Relaxed structures: NiAl

One point defect at a time was put into NiAl: Al vacancy; Al-on-Ni antisite; H interstitial. The perfect cell has 32 atoms. Its lattice was held, and the atoms relaxed.

A neutral Al vacancy in NiAl (Pm-3m), 32-atom cell, relaxed in PBEsol (VASP):
{"group": "Fm-3m", "cell": {"a": 11.453}, "sites": [["Al", "4b", 0, 0, 0.5], ["Al", "8c", 0.25, 0.25, 0.25], ["Al", "24d", 0, 0.25, 0.25], ["Al", "24e", 0, 0, 0.2474], ["Ni", "32f", 0.1245, 0.1245, 0.1245], ["Ni", "32f", 0.1251, 0.1251, 0.3749]]}

A neutral Al-on-Ni antisite in NiAl (Pm-3m), 32-atom cell, relaxed in PBEsol (VASP):
{"group": "Fm-3m", "cell": {"a": 11.453}, "sites": [["Al", "4a", 0, 0, 0], ["Al", "32f", 0.1239, 0.1239, 0.3761], ["Al", "32f", 0.1301, 0.1301, 0.1301], ["Ni", "4b", 0, 0, 0.5], ["Ni", "8c", 0.25, 0.25, 0.25], ["Ni", "24d", 0, 0.25, 0.25], ["Ni", "24e", 0, 0, 0.2446]]}

A neutral H interstitial in NiAl (Pm-3m), 32-atom cell, relaxed in PBEsol (VASP):
{"group": "I4/mmm", "cell": {"a": 8.098, "c": 11.453}, "sites": [["Al", "8i", 0, 0.2537, 0], ["Al", "8j", 0, 0.2499, 0.5], ["Al", "16n", 0, 0.2519, 0.2519], ["H", "2a", 0, 0, 0], ["Ni", "4e", 0, 0, 0.1377], ["Ni", "4e", 0, 0, 0.3767], ["Ni", "8g", 0, 0.5, 0.1252], ["Ni", "16m", 0.2483, 0.2483, 0.1243]]}
